Relaxed structures: ScAg2Sb

One point defect at a time was put into ScAg2Sb: Ag-on-Sc antisite; Sb-on-Sc antisite; Sb vacancy. The perfect cell has 32 atoms. Its lattice was held, and the atoms relaxed.

A neutral Ag-on-Sc antisite in ScAg2Sb (P4/mmm), 32-atom cell, relaxed in r2SCAN:
{"group": "I4/mmm", "cell": {"a": 11.612, "c": 9.616}, "sites": [["Ag", "2a", 0, 0, 0], ["Ag", "16k", 0.1252, 0.3748, 0.25], ["Ag", "16m", 0.1247, 0.1247, 0.2435], ["Sb", "8i", 0, 0.2525, 0], ["Sb", "8j", 0, 0.249, 0.5], ["Sc", "2b", 0, 0, 0.5], ["Sc", "4c", 0, 0.5, 0], ["Sc", "8h", 0.2483, 0.2483, 0.5]]}

A neutral Ag-on-Sc antisite in ScAg2Sb (P4/mmm), 32-atom cell, relaxed in PBEsol:
{"group": "I4/mmm", "cell": {"a": 11.547, "c": 9.318}, "sites": [["Ag", "2a", 0, 0, 0], ["Ag", "16k", 0.1252, 0.3748, 0.25], ["Ag", "16m", 0.1249, 0.1249, 0.2441], ["Sb", "8i", 0, 0.2513, 0], ["Sb", "8j", 0, 0.2492, 0.5], ["Sc", "2b", 0, 0, 0.5], ["Sc", "4c", 0, 0.5, 0], ["Sc", "8h", 0.2479, 0.2479, 0.5]]}

A neutral Sb-on-Sc antisite in ScAg2Sb (P4/mmm), 32-atom cell, relaxed in r2SCAN:
{"group": "I4/mmm", "cell": {"a": 11.612, "c": 9.616}, "sites": [["Ag", "16k", 0.1239, 0.3761, 0.25], ["Ag", "16m", 0.128, 0.128, 0.2527], ["Sb", "2a", 0, 0, 0], ["Sb", "8i", 0, 0.2554, 0], ["Sb", "8j", 0, 0.2494, 0.5], ["Sc", "2b", 0, 0, 0.5], ["Sc", "4c", 0, 0.5, 0], ["Sc", "8h", 0.2483, 0.2483, 0.5]]}

A neutral Sb-on-Sc antisite in ScAg2Sb (P4/mmm), 32-atom cell, relaxed in PBEsol:
{"group": "I4/mmm", "cell": {"a": 11.547, "c": 9.318}, "sites": [["Ag", "16k", 0.1241, 0.3759, 0.25], ["Ag", "16m", 0.1275, 0.1275, 0.252], ["Sb", "2a", 0, 0, 0], ["Sb", "8i", 0, 0.2558, 0], ["Sb", "8j", 0, 0.2497, 0.5], ["Sc", "2b", 0, 0, 0.5], ["Sc", "4c", 0, 0.5, 0], ["Sc", "8h", 0.2483, 0.2483, 0.5]]}

A neutral Sb vacancy in ScAg2Sb (P4/mmm), 32-atom cell, relaxed in r2SCAN:
{"group": "I4/mmm", "cell": {"a": 11.612, "c": 9.616}, "sites": [["Ag", "16k", 0.1261, 0.3739, 0.25], ["Ag", "16m", 0.1209, 0.1209, 0.2402], ["Sb", "2b", 0, 0, 0.5], ["Sb", "4c", 0, 0.5, 0], ["Sb", "8h", 0.2487, 0.2487, 0], ["Sc", "8i", 0, 0.2481, 0], ["Sc", "8j", 0, 0.2491, 0.5]]}

A neutral Sb vacancy in ScAg2Sb (P4/mmm), 32-atom cell, relaxed in PBEsol:
{"group": "I4/mmm", "cell": {"a": 11.547, "c": 9.318}, "sites": [["Ag", "16k", 0.1259, 0.3741, 0.25], ["Ag", "16m", 0.1215, 0.1215, 0.2436], ["Sb", "2b", 0, 0, 0.5], ["Sb", "4c", 0, 0.5, 0], ["Sb", "8h", 0.2489, 0.2489, 0], ["Sc", "8i", 0, 0.2462, 0], ["Sc", "8j", 0, 0.2494, 0.5]]}
